Magnetic moments of NaGdCl4 (P-1)

The starting structure is Materials Project mp-28156.

Method
VASP relaxed the atoms and the lattice in PBE+U, with PBE PAW potentials (Na_pv, Cl, Gd), a 520 eV cutoff, Gaussian smearing of 0.05 eV, U = 6 eV on Gd f and 4×4×3 k-points along the computed cell's own vectors. The spins are collinear and spin–orbit coupling is left out, so no moment has an orbital part. An atom's moment is the part within a sphere round it, so the atoms' moments needn't add up to the cell's. In a test, a search of spin orders like the one below ended with antiparallel spins for three in four known antiferromagnets, and with parallel ones for seven in eight ferromagnets.

Computing times, on virtual CPUs of a shared Intel Xeon server
Method | k-points | Work | Runs | Total CPU time
PBE+U (VASP) | 4×4×3 | 1 cell of 12 atoms, relaxed | 9 | 13 h
A total includes any relaxation, mostly from another method's geometry, and further runs for band edges, spin states, other properties or references, whose cells and meshes can differ.

The PBE+U formation energy is against the pure elements, each relaxed by the same method. It includes the fitted corrections of Wang et al. (2021) that the Materials Project uses: −0.614 eV for each Cl. In a test on known compounds, such values lay typically 0.05 eV per atom from measured enthalpies, and over 0.18 in one case of ten. It doesn't show whether the crystal is stable against other compounds.

Structure
The crystal is triclinic (P-1). Its 12-atom cell in extended XYZ format, in Å:
12
Lattice="6.8158 0.0757 0.0905 1.3925 6.7209 0.0493 0.3306 0.0414 7.0999" pbc="T T T"
Na 6.56 5.518 3.434
Na 1.979 1.32 3.805
Cl 4.484 1.405 2.632
Cl 7.505 3.468 5.492
Cl 4.803 4.639 0.961
Cl 4.055 5.433 4.607
Cl 3.736 2.199 6.278
Cl 6.491 0.117 5.692
Cl 2.048 6.721 1.548
Cl 1.034 3.37 1.748
Gd 5.802 2.09 0.468
Gd 2.737 4.748 6.771

Spin moments in μB, in the same order of atoms:
PBE+U: 0.00 0.00 −0.01 −0.01 −0.02 −0.01 −0.02 −0.02 −0.02 −0.01 6.85 6.85

Results
Net spin moment of the 12-atom cell: PBE+U gives 14.00 μB
Formation energy: PBE+U gives −2.554 eV/atom
Volume: PBE+U gives 27.02 Å³ per atom

In PBE+U the state given has parallel spins, and a gap at the computed k-points. Its spins started with sizes of 7 μB on Gd. The crystal was first relaxed from a start with parallel spins, and two other patterns of signs were then tried at that geometry. The first state is the one given. The nearest other had antiparallel spins that cancel, and lay within 1 meV per atom of Gd of it, above or below. So small a difference leaves the true order open. The relaxation kept the symmetry of the atoms and their starting spins. Any distortions of under 0.02 Å were then averaged out.